Relaxed structures: Mg2AuCu3

Biaxial strain was applied to Mg2AuCu3 in the (0001) plane. Positive strain is tensile. Indices refer to the conventional cell of the ordered crystal (R-3m). On the cubic axes of the simpler crystal in which Cu and Au aren't told apart, (0001) is of the type {111}. The atoms and the rest of the lattice relaxed, so that the only stress is the imposed one.

Mg2AuCu3 (R-3m), relaxed in PBE (VASP):
{"group": "R-3m", "cell": {"a": 4.999, "c": 13.07}, "sites": [["Au", "3b", 0, 0, 0.5], ["Cu", "9e", 0, 0.5, 0], ["Mg", "6c", 0, 0, 0.1221]]}

Mg2AuCu3 (R-3m), -0.75% biaxial strain in the (0001) plane, relaxed in PBE (VASP):
{"group": "R-3m", "cell": {"a": 4.961, "c": 13.141}, "sites": [["Au", "3b", 0, 0, 0.5], ["Cu", "9e", 0, 0.5, 0], ["Mg", "6c", 0, 0, 0.1214]]}

Mg2AuCu3 (R-3m), +0.75% biaxial strain in the (0001) plane, relaxed in PBE (VASP):
{"group": "R-3m", "cell": {"a": 5.036, "c": 13.0}, "sites": [["Au", "3b", 0, 0, 0.5], ["Cu", "9e", 0, 0.5, 0], ["Mg", "6c", 0, 0, 0.1228]]}

Mg2AuCu3 (R-3m), +1.5% biaxial strain in the (0001) plane, relaxed in PBE (VASP):
{"group": "R-3m", "cell": {"a": 5.074, "c": 12.931}, "sites": [["Au", "3b", 0, 0, 0.5], ["Cu", "9e", 0, 0.5, 0], ["Mg", "6c", 0, 0, 0.1235]]}

Mg2AuCu3 (R-3m), +1.5% biaxial strain in the (0001) plane, other dimensions held, relaxed in PBE (VASP):
{"group": "R-3m", "cell": {"a": 5.074, "c": 13.07}, "sites": [["Au", "3b", 0, 0, 0.5], ["Cu", "9e", 0, 0.5, 0], ["Mg", "6c", 0, 0, 0.1229]]}
